Mn4NiPd3 (I4/mmm)

Mn4NiPd3 was modelled from MnPd (P4/mmm) by replacing 25% of the Pd by Ni in an ordered pattern.

The geometry is from PBEsol (VASP, 500 eV cutoff) under symmetry constraints.

Computing times, on virtual CPUs of a shared Intel Xeon server
Method | k-points | One run
PBEsol (VASP) | 9×9×9 | not given
PBEsol+DMFT (w2dynamics) | 10×10×10 | 14 min on 16 CPUs
One run is the wall time to compute the 8-atom cell from scratch, at fixed geometry with those k-points, plus any analysis of its bands, orbitals and charges, which differs between methods. DMFT's k-points and times are for primitive cells, which can have fewer atoms, and one run covers its bands and all the iterations of its loop.

The formation energy's elemental references include antiferromagnetic fcc Mn. The anisotropy is the energy with the spins across an axis, as a mean over such directions, less that with them along it. Here that axis is the crystal's main axis of symmetry. It is the spin-orbit part alone, with no dipolar or shape energy, for a perfectly ordered crystal at 0 K, from the magnetic force theorem on a finer k-mesh than the one listed (in the first method, 15×15×15). In tests on 17 metals, PBEsol gave the measured sign for 16, but came within a factor of two for only 10. Bulk Mn4NiPd3 was computed with parallel spins. At its relaxed geometry under PBEsol, one antiparallel start ends about 115 meV per magnetic atom lower, so the moment, gap and stability given are not the ground state's.

data_Mn4NiPd3
_symmetry_space_group_name_H-M 'I4/mmm'
_symmetry_Int_Tables_number 139
_cell_length_a 5.747
_cell_length_b 5.747
_cell_length_c 6.69
_cell_angle_alpha 90
_cell_angle_beta 90
_cell_angle_gamma 90
loop_
_atom_site_label
_atom_site_fract_x
_atom_site_fract_y
_atom_site_fract_z
Mn1 0.25 0.25 0.25
Ni1 0 0 0.5
Pd1 0 0.5 0
Pd2 0 0 0

Property | PBEsol
Formation energy (eV/atom) | −0.017
Spin moment per atom (μB) | 2.16
Volume per atom (Å³) | 13.81
Magnetocrystalline anisotropy (positive for an easy axis), in meV/atom | 0.004
Magnetocrystalline anisotropy per volume (positive for an easy axis), in MJ/m³ | 0.04

It has no band gap in PBEsol. Dynamical mean-field theory (PBEsol+DMFT in w2dynamics; U = 6 eV and J = 0.76 eV on Mn d; U = 8.5 eV and J = 0.93 eV on Ni d; U = 5.1 eV and J = 0.7 eV on Pd d) describes the paramagnet at 600 K. Such results depend on U and J. The paramagnet is a bad metal, in which d electrons of Mn scatter too strongly to form quasiparticles, so it has no mass enhancement. It has unscreened d moments of up to 3.8 μB.

Its PBEsol energy of mixing from MnPd and MnNi in the P4/mmm structure is +37 meV/atom.